Relaxed structures: Hf5C2N3

Films of Hf5C2N3 with (100) faces were cut to different thicknesses. Each has the bulk's composition, and bare surfaces. Indices refer to the conventional cell of the ordered crystal (C2/m). On the cubic axes of the simpler crystal in which C and N aren't told apart, (100) is of the type {322}. The in-plane lattice was held at the bulk's, and all atoms relaxed.

The (100) surface of Hf5C2N3 (R-3m), 5.6 Å film, relaxed in PBE:
20
Lattice="13.3791 0 0 0 3.2512 0 0 0 18.027" pbc="T T F"
N 8.047 1.626 6.695
Hf 1.746 0 6.801
C 11.106 0 7.033
Hf 4.398 1.626 7.512
Hf 7.237 0 7.561
N 0.603 1.626 7.581
Hf 9.93 1.626 7.652
C 3.199 0 8.365
Hf 12.598 0 8.446
N 5.935 1.626 8.852
N 8.645 0 9.175
Hf 1.982 1.626 9.581
C 11.381 1.626 9.662
N 0.597 0 10.446
Hf 4.649 0 10.375
Hf 10.182 0 10.515
Hf 7.343 1.626 10.465
C 3.474 1.626 10.994
Hf 12.834 1.626 11.226
N 6.533 0 11.332

The (100) surface of Hf5C2N3 (R-3m), 8.4 Å film, relaxed in PBE:
30
Lattice="13.3791 0 0 0 3.2512 0 0 0 20.8161" pbc="T T F"
Hf 1.74 0 6.718
N 8.073 1.626 6.758
C 11.112 0 7.086
Hf 4.41 1.626 7.305
Hf 7.233 0 7.576
N 0.65 1.626 7.614
Hf 9.969 1.626 7.758
C 3.233 0 8.295
Hf 12.598 0 8.519
N 5.863 1.626 8.879
N 8.563 0 9.285
Hf 2.021 1.626 9.453
C 11.428 1.626 9.693
Hf 4.727 0 10.086
N 0.801 0 10.408
Hf 7.49 1.626 10.408
Hf 10.253 0 10.73
C 3.553 1.626 11.123
Hf 12.959 1.626 11.363
N 6.417 0 11.531
N 9.117 1.626 11.937
Hf 2.382 0 12.297
C 11.747 0 12.521
Hf 5.012 1.626 13.058
Hf 7.747 0 13.24
N 0.951 1.626 13.202
Hf 10.57 1.626 13.511
C 3.868 0 13.73
Hf 13.241 0 14.099
N 6.908 1.626 14.058

The (100) surface of Hf5C2N3 (R-3m), 11.2 Å film, relaxed in PBE:
40
Lattice="13.3791 0 0 0 3.2512 0 0 0 23.6053" pbc="T T F"
Hf 1.683 0 6.711
N 8.078 1.626 6.779
C 11.089 0 7.142
Hf 4.374 1.626 7.2
Hf 7.204 0 7.561
N 0.6 1.626 7.618
Hf 9.955 1.626 7.799
C 3.213 0 8.244
Hf 12.579 0 8.566
N 5.878 1.626 8.859
N 8.536 0 9.344
Hf 2.041 1.626 9.383
C 11.422 1.626 9.762
Hf 4.726 0 9.924
N 0.839 0 10.449
Hf 7.451 1.626 10.386
Hf 10.267 0 10.807
C 3.583 1.626 11.084
Hf 12.97 1.626 11.419
N 6.36 0 11.592
N 9.021 1.626 12.013
Hf 2.411 0 12.186
C 11.798 0 12.521
Hf 5.114 1.626 12.798
Hf 7.93 0 13.219
N 1.162 1.626 13.156
Hf 10.655 1.626 13.681
C 3.959 0 13.843
Hf 13.339 0 14.222
N 6.845 1.626 14.261
N 9.502 0 14.746
Hf 2.801 1.626 15.04
C 12.167 1.626 15.361
Hf 5.426 0 15.806
N 1.402 0 15.988
Hf 8.176 1.626 16.044
Hf 11.006 0 16.406
C 4.292 1.626 16.464
N 7.303 0 16.826
Hf 0.319 1.626 16.894
